Crystal record: TaTiNbMo3 (P21/m)

TaTiNbMo3 was derived from Ta2NbMo3 (C2/m; itself made from Mo by substitution) by making a 1 + 1 superlattice of Ta and Ti (010) planes (on the ordered crystal's own axes), then rearranging the Ti and Ta atoms into a pattern of space group P21/m.

How was it computed?
We optimised the atoms and lattice with plane-wave r2SCAN in VASP, keeping the symmetry. For comparison we relaxed it with PBEsol (VASP) and the machine-learned potential PET-MAD-S 1.6.

Computing times, on virtual CPUs of a shared Intel Xeon server
Method | k-points | One run
r2SCAN (VASP) | 10×5×3 | not given
r2SCAN (GPAW) | 10×5×3 | 7.3 min on 8 CPUs
PBEsol (VASP) | 10×5×3 | not given
TM (VASP) | 10×5×3 | not given
PET-MAD-S 1.6 | n/a | under 1 s on 1 CPU
One run is the wall time to compute the 12-atom cell from scratch, at fixed geometry with those k-points, plus any analysis of its bands, orbitals and charges, which differs between methods.

The density of states is a broadened average over interpolated bands, and can be 20% or more from the value at the Fermi level itself. The k-mesh alone can make changes of about 3% in the density of states, so its trend here is hardly resolved.

Where are the atoms?
The crystal is monoclinic (P21/m). Its primitive cell in POSCAR format:
TaTiNbMo3
1.0
0 0 -3.2003
1.9762 -6.1639 0
-10.0417 -0.0101 0
Nb Mo Ti Ta
2 6 2 2
Direct
0 0.5022 0.0036
0.5 0.9978 0.4964
0 0.0001 0.0009
0.5 0.4999 0.4991
0 0.8262 0.6637
0.5 0.3241 0.1661
0 0.1759 0.3339
0.5 0.6738 0.8363
0 0.652 0.3329
0.5 0.848 0.1671
0.5 0.1568 0.8335
0 0.3432 0.6665

What is known of its stability?
At 0 K, PET-MAD-S 1.6 finds no imaginary vibration in a supercell of 24 atoms.

What does the calculation predict?
Property | Method and value
Formation energy (eV/atom) | r2SCAN gives −0.087, PBEsol gives −0.092, PET-MAD-S 1.6 gives −0.105
Volume per atom (Å³) | r2SCAN gives 16.51, PBEsol gives 16.09, PET-MAD-S 1.6 gives 16.64
Bulk modulus (GPa) | PET-MAD-S 1.6 gives 153
Density of states within 0.4 eV of E_F (states/eV per atom) | r2SCAN gives 0.92, PBEsol gives 0.94

It has no band gap in r2SCAN, and the states at the Fermi level are mainly Mo d and Ti d.